Monoclinic Co2AgCuSn4 from first principles

This crystal was built from Ni2AuCuSn4 (P2/m; itself made from NiAuSn2 by substitution) by replacing Au by Ag, then replacing Ni by Co.

How was it computed?
The geometry is from PBEsol (420 eV cutoff) under symmetry constraints. Values from the machine-learned potential PET-OMat-S follow a separate relaxation.

Computing times, on virtual CPUs of a shared Intel Xeon (Granite Rapids) server
Method | k-points | One run
PBEsol | 7×9×5 | 88 s on 2 CPUs
r2SCAN+rVV10 | 7×9×5 | 5 min on 1 CPU
PET-OMat-S | n/a | under 1 s on 1 CPU
One run is the wall time to compute the 8-atom cell from scratch, at fixed geometry with those k-points, plus any analysis of its bands, orbitals and charges, which differs between methods.

The density of states is a broadened average over interpolated bands, and can be 20% or more from the value at the Fermi level itself. The properties listed below are for a state with no moment on Co.

What does the calculation predict?
Property | PBEsol | PET-OMat-S
Formation energy (eV/atom) | −0.043 | −0.005
Volume per atom (Å³) | 18.22 | 19.22
Bulk modulus (GPa) | n/a | 85
Density of states within 0.4 eV of E_F (states/eV per atom) | 0.63 | n/a

It has no band gap in PBEsol.

What is known of its stability?
At 0 K, PET-OMat-S finds no imaginary vibration in a supercell of 32 atoms.

Where are the atoms?
Monoclinic, P2/m (No. 10), with a = 5.195 Å, b = 4.017 Å, c = 6.984 Å, β = 90.1°
Co 1a (0, 0, 0), 1f (0, 1/2, 1/2)
Cu 1d (1/2, 0, 0)
Sn 2n (0.224, 1/2, 0.159), 2m (0.207, 0, 0.674)
Ag 1h (1/2, 1/2, 1/2)